Relaxed structures: Mo4SSeTe6

A uniaxial stress strained Mo4SSeTe6 along [010]. Positive strain is tensile. Indices refer to the conventional cell of the ordered crystal (Pm). On the hexagonal axes of the simpler crystal in which S and Se aren't told apart, [010] is of the type <11-20>. The atoms and the rest of the lattice relaxed, so that the only stress is the imposed one.

Mo4SSeTe6 (Pm), relaxed in r2SCAN+D3(BJ) (VASP):
{"group": "Pm", "cell": {"a": 5.988, "b": 3.457, "c": 13.739, "beta": 90.01}, "sites": [["Mo", "1a", 0.6722, 0, 0.7641], ["Mo", "1a", 0, 0, 0.2445], ["Mo", "1b", 0.1617, 0.5, 0.7638], ["Mo", "1b", 0.4995, 0.5, 0.2441], ["S", "1a", 0.0005, 0, 0.8683], ["Se", "1b", 0.5, 0.5, 0.8795], ["Te", "1a", 0.0006, 0, 0.6278], ["Te", "1a", 0.6662, 0, 0.3769], ["Te", "1a", 0.6671, 0, 0.1114], ["Te", "1b", 0.1657, 0.5, 0.1111], ["Te", "1b", 0.1668, 0.5, 0.377], ["Te", "1b", 0.4997, 0.5, 0.6315]]}

Mo4SSeTe6 (Pm), relaxed in PBE+D3(BJ) (VASP):
{"group": "Pm", "cell": {"a": 5.927, "b": 3.422, "c": 13.375, "beta": 90.01}, "sites": [["Mo", "1a", 0.0002, 0, 0.2454], ["Mo", "1a", 0.6721, 0, 0.7637], ["Mo", "1b", 0.1616, 0.5, 0.7635], ["Mo", "1b", 0.4994, 0.5, 0.2449], ["S", "1a", 0.0004, 0, 0.8719], ["Se", "1b", 0.5, 0.5, 0.8834], ["Te", "1a", 0.0006, 0, 0.622], ["Te", "1a", 0.6661, 0, 0.3829], ["Te", "1a", 0.6674, 0, 0.107], ["Te", "1b", 0.1655, 0.5, 0.1065], ["Te", "1b", 0.167, 0.5, 0.3831], ["Te", "1b", 0.4996, 0.5, 0.6257]]}

Mo4SSeTe6 (Pm), -1% uniaxial strain along [010], relaxed in r2SCAN+D3(BJ) (VASP):
{"group": "Pm", "cell": {"a": 6.001, "b": 3.422, "c": 13.765, "beta": 90.01}, "sites": [["Mo", "1a", 0.6721, 0, 0.7641], ["Mo", "1a", 0, 0, 0.2445], ["Mo", "1b", 0.1616, 0.5, 0.7638], ["Mo", "1b", 0.4995, 0.5, 0.2441], ["S", "1a", 0.9996, 0, 0.8685], ["Se", "1b", 0.4991, 0.5, 0.8796], ["Te", "1a", 0.6671, 0, 0.377], ["Te", "1a", 0.668, 0, 0.1112], ["Te", "1a", 0.9997, 0, 0.6277], ["Te", "1b", 0.1666, 0.5, 0.1109], ["Te", "1b", 0.1678, 0.5, 0.3771], ["Te", "1b", 0.4989, 0.5, 0.6314]]}

Mo4SSeTe6 (Pm), -1% uniaxial strain along [010], relaxed in PBE+D3(BJ) (VASP):
{"group": "Pm", "cell": {"a": 5.938, "b": 3.387, "c": 13.398, "beta": 90.01}, "sites": [["Mo", "1a", 0.0002, 0, 0.2454], ["Mo", "1a", 0.672, 0, 0.7637], ["Mo", "1b", 0.1615, 0.5, 0.7636], ["Mo", "1b", 0.4994, 0.5, 0.2449], ["S", "1a", 0.9994, 0, 0.8721], ["Se", "1b", 0.499, 0.5, 0.8835], ["Te", "1a", 0.6671, 0, 0.3831], ["Te", "1a", 0.6685, 0, 0.1068], ["Te", "1a", 0.9997, 0, 0.6219], ["Te", "1b", 0.1665, 0.5, 0.1063], ["Te", "1b", 0.168, 0.5, 0.3833], ["Te", "1b", 0.4987, 0.5, 0.6255]]}

Mo4SSeTe6 (Pm), -0.5% uniaxial strain along [010], relaxed in r2SCAN+D3(BJ) (VASP):
{"group": "Pm", "cell": {"a": 5.994, "b": 3.439, "c": 13.751, "beta": 90.01}, "sites": [["Mo", "1a", 0, 0, 0.2445], ["Mo", "1a", 0.6721, 0, 0.7641], ["Mo", "1b", 0.1616, 0.5, 0.7637], ["Mo", "1b", 0.4995, 0.5, 0.2441], ["S", "1a", 0, 0, 0.8684], ["Se", "1b", 0.4995, 0.5, 0.8795], ["Te", "1a", 0.0001, 0, 0.6277], ["Te", "1a", 0.6667, 0, 0.377], ["Te", "1a", 0.6676, 0, 0.1113], ["Te", "1b", 0.1662, 0.5, 0.111], ["Te", "1b", 0.1673, 0.5, 0.3771], ["Te", "1b", 0.4993, 0.5, 0.6314]]}

Mo4SSeTe6 (Pm), -0.5% uniaxial strain along [010], relaxed in PBE+D3(BJ) (VASP):
{"group": "Pm", "cell": {"a": 5.933, "b": 3.404, "c": 13.387, "beta": 90.01}, "sites": [["Mo", "1a", 0.0002, 0, 0.2454], ["Mo", "1a", 0.6721, 0, 0.7637], ["Mo", "1b", 0.1616, 0.5, 0.7636], ["Mo", "1b", 0.4994, 0.5, 0.2449], ["S", "1a", 0.9999, 0, 0.872], ["Se", "1b", 0.4995, 0.5, 0.8834], ["Te", "1a", 0.0002, 0, 0.622], ["Te", "1a", 0.6667, 0, 0.383], ["Te", "1a", 0.668, 0, 0.1069], ["Te", "1b", 0.166, 0.5, 0.1064], ["Te", "1b", 0.1675, 0.5, 0.3832], ["Te", "1b", 0.4991, 0.5, 0.6256]]}

Mo4SSeTe6 (Pm), +0.5% uniaxial strain along [010], relaxed in r2SCAN+D3(BJ) (VASP):
{"group": "Pm", "cell": {"a": 5.981, "b": 3.474, "c": 13.727, "beta": 90.02}, "sites": [["Mo", "1a", 0.6726, 0, 0.7641], ["Mo", "1a", 0.9996, 0, 0.2445], ["Mo", "1b", 0.1621, 0.5, 0.7638], ["Mo", "1b", 0.4992, 0.5, 0.2441], ["S", "1a", 0.0012, 0, 0.8683], ["Se", "1b", 0.5008, 0.5, 0.8794], ["Te", "1a", 0.0014, 0, 0.6279], ["Te", "1a", 0.6654, 0, 0.3768], ["Te", "1a", 0.6663, 0, 0.1114], ["Te", "1b", 0.1649, 0.5, 0.1111], ["Te", "1b", 0.166, 0.5, 0.3769], ["Te", "1b", 0.5005, 0.5, 0.6316]]}

Mo4SSeTe6 (Pm), +0.5% uniaxial strain along [010], relaxed in PBE+D3(BJ) (VASP):
{"group": "Pm", "cell": {"a": 5.921, "b": 3.439, "c": 13.363, "beta": 90.01}, "sites": [["Mo", "1a", 0.0002, 0, 0.2454], ["Mo", "1a", 0.6722, 0, 0.7636], ["Mo", "1b", 0.1617, 0.5, 0.7635], ["Mo", "1b", 0.4994, 0.5, 0.2449], ["S", "1a", 0.0009, 0, 0.8718], ["Se", "1b", 0.5005, 0.5, 0.8833], ["Te", "1a", 0.0011, 0, 0.6221], ["Te", "1a", 0.6657, 0, 0.3829], ["Te", "1a", 0.6669, 0, 0.1071], ["Te", "1b", 0.165, 0.5, 0.1066], ["Te", "1b", 0.1665, 0.5, 0.383], ["Te", "1b", 0.5, 0.5, 0.6257]]}

Mo4SSeTe6 (Pm), +1% uniaxial strain along [010], relaxed in r2SCAN+D3(BJ) (VASP):
{"group": "Pm", "cell": {"a": 5.974, "b": 3.491, "c": 13.714, "beta": 90.02}, "sites": [["Mo", "1a", 0.6727, 0, 0.7641], ["Mo", "1a", 0.9996, 0, 0.2445], ["Mo", "1b", 0.1622, 0.5, 0.7637], ["Mo", "1b", 0.4991, 0.5, 0.2442], ["S", "1a", 0.0018, 0, 0.8682], ["Se", "1b", 0.5014, 0.5, 0.8794], ["Te", "1a", 0.0019, 0, 0.6279], ["Te", "1a", 0.6649, 0, 0.3768], ["Te", "1a", 0.6657, 0, 0.1115], ["Te", "1b", 0.1643, 0.5, 0.1112], ["Te", "1b", 0.1655, 0.5, 0.3769], ["Te", "1b", 0.501, 0.5, 0.6316]]}

Mo4SSeTe6 (Pm), +1% uniaxial strain along [010], relaxed in PBE+D3(BJ) (VASP):
{"group": "Pm", "cell": {"a": 5.915, "b": 3.456, "c": 13.351, "beta": 90.02}, "sites": [["Mo", "1a", 0.0003, 0, 0.2454], ["Mo", "1a", 0.6721, 0, 0.7636], ["Mo", "1b", 0.1616, 0.5, 0.7635], ["Mo", "1b", 0.4995, 0.5, 0.2449], ["S", "1a", 0.0013, 0, 0.8717], ["Se", "1b", 0.5009, 0.5, 0.8833], ["Te", "1a", 0.0015, 0, 0.6221], ["Te", "1a", 0.6652, 0, 0.3828], ["Te", "1a", 0.6665, 0, 0.1072], ["Te", "1b", 0.1646, 0.5, 0.1067], ["Te", "1b", 0.1661, 0.5, 0.383], ["Te", "1b", 0.5004, 0.5, 0.6258]]}

Mo4SSeTe6 (Pm), +1% uniaxial strain along [010], other dimensions held, relaxed in r2SCAN+D3(BJ) (VASP):
{"group": "Pm", "cell": {"a": 5.988, "b": 3.491, "c": 13.741, "beta": 90.01}, "sites": [["Mo", "1a", 0.6728, 0, 0.7641], ["Mo", "1a", 0.9995, 0, 0.2445], ["Mo", "1b", 0.1622, 0.5, 0.7637], ["Mo", "1b", 0.499, 0.5, 0.2442], ["S", "1a", 0.0016, 0, 0.8679], ["Se", "1b", 0.5012, 0.5, 0.8791], ["Te", "1a", 0.0018, 0, 0.6282], ["Te", "1a", 0.665, 0, 0.3764], ["Te", "1a", 0.6658, 0, 0.1119], ["Te", "1b", 0.1645, 0.5, 0.1116], ["Te", "1b", 0.1656, 0.5, 0.3765], ["Te", "1b", 0.5009, 0.5, 0.6319]]}

Mo4SSeTe6 (Pm), +1% uniaxial strain along [010], other dimensions held, relaxed in PBE+D3(BJ) (VASP):
{"group": "Pm", "cell": {"a": 5.927, "b": 3.456, "c": 13.375, "beta": 90.01}, "sites": [["Mo", "1a", 0.0003, 0, 0.2455], ["Mo", "1a", 0.6721, 0, 0.7636], ["Mo", "1b", 0.1616, 0.5, 0.7635], ["Mo", "1b", 0.4995, 0.5, 0.245], ["S", "1a", 0.0011, 0, 0.8714], ["Se", "1b", 0.5007, 0.5, 0.883], ["Te", "1a", 0.0013, 0, 0.6224], ["Te", "1a", 0.6654, 0, 0.3825], ["Te", "1a", 0.6667, 0, 0.1075], ["Te", "1b", 0.1648, 0.5, 0.107], ["Te", "1b", 0.1663, 0.5, 0.3827], ["Te", "1b", 0.5002, 0.5, 0.6261]]}
